Relaxed structures: In4Se3S

In In4Se3S, every In atom was replaced by Al or Ga. Each began in the structure of In4Se3S, and the atoms and the lattice relaxed within its symmetry.

Al4Se3S (P3m1), relaxed in rev-vdW-DF2 (VASP):
{"group": "P3m1", "cell": {"a": 3.715, "c": 16.212}, "sites": [["Al", "1b", "1/3", "2/3", 0.4178], ["Al", "1b", "1/3", "2/3", 0.5771], ["Al", "1c", "2/3", "1/3", 0.0852], ["Al", "1c", "2/3", "1/3", 0.9259], ["S", "1a", 0, 0, 0.1467], ["Se", "1a", 0, 0, 0.8524], ["Se", "1c", "2/3", "1/3", 0.3444], ["Se", "1c", "2/3", "1/3", 0.6506]]}

Ga4Se3S (P3m1), relaxed in rev-vdW-DF2 (VASP):
{"group": "P3m1", "cell": {"a": 3.745, "c": 15.879}, "sites": [["Ga", "1b", "1/3", "2/3", 0.4206], ["Ga", "1b", "1/3", "2/3", 0.5748], ["Ga", "1c", "2/3", "1/3", 0.0822], ["Ga", "1c", "2/3", "1/3", 0.9277], ["S", "1a", 0, 0, 0.1469], ["Se", "1a", 0, 0, 0.8522], ["Se", "1c", "2/3", "1/3", 0.3452], ["Se", "1c", "2/3", "1/3", 0.6504]]}
